Computed properties of AlPb2TaO6 (Pmm2)

This crystal was built from ScPb2TaO6 (Pmm2; itself made from PbTiO3 by substitution) by replacing Sc by Al.

Structure relaxed by PBEsol in a DFT program. Also run on that structure: the hybrid HSE06. Relaxed separately: the machine-learned potential SevenNet-l3i5 and r2SCAN.

Computing times, on virtual CPUs of a shared Intel Xeon (Granite Rapids) server
Method | k-points | One run
PBEsol | 6×3×6 | 61 s on 1 CPU
r2SCAN | 6×3×6 | 33 s on 1 CPU
HSE06 | 4×2×3 | 79 s on 1 CPU
SevenNet-l3i5 | n/a | 1.1 s on 1 CPU
One run is the wall time to compute the 10-atom cell from scratch, at fixed geometry with those k-points, plus any analysis of its bands, orbitals and charges, which differs between methods.

The relaxed crystal lies within 0.1 Å of the higher symmetry P4/mmm. In a test of crystals so near a higher symmetry, about one in twenty had stopped over 1 meV per atom short of its minimum. Spin-orbit coupling is left out of the properties listed below, though the crystal holds Pb.

The crystal is orthorhombic (Pmm2). Its primitive cell in POSCAR format:
AlPb2TaO6
1.0
3.9424 0 0
0 7.8145 0
0 0 3.9454
O Al Ta Pb
6 1 1 2
Direct
0.5 0.7537 0.4662
0 0 0.4666
0.5 0 0.9638
0.5 0.2463 0.4662
0 0.5 0.4702
0.5 0.5 0.9641
0.5 0 0.4601
0.5 0.5 0.4583
0 0.7837 0.9521
0 0.2163 0.9521

Ta has 6 O at 1.95 to 2.00 Å; Al has 6 O at 1.93 to 1.99 Å.

Property | Method and value
Band gap (eV) | PBEsol gives 1.50, HSE06 gives 2.57, r2SCAN gives 2.06
Formation energy (eV/atom) | PBEsol gives −2.268, SevenNet-l3i5 gives −2.198, r2SCAN gives −2.421
Volume per atom (Å³) | PBEsol gives 12.15, SevenNet-l3i5 gives 12.59, r2SCAN gives 12.25
Bulk modulus (GPa) | SevenNet-l3i5 gives 170
Harmonic-mean hole mass (m_e) | PBEsol gives 0.46, r2SCAN gives 0.52
Highest TO phonon at Γ (cm⁻¹) | PBEsol gives 731, SevenNet-l3i5 gives 703

In PBEsol the gap is direct; the valence edge is mainly O p and Pb s; the conduction edge is mainly Ta d.

At 0 K, PBEsol finds no imaginary vibration at the zone centre.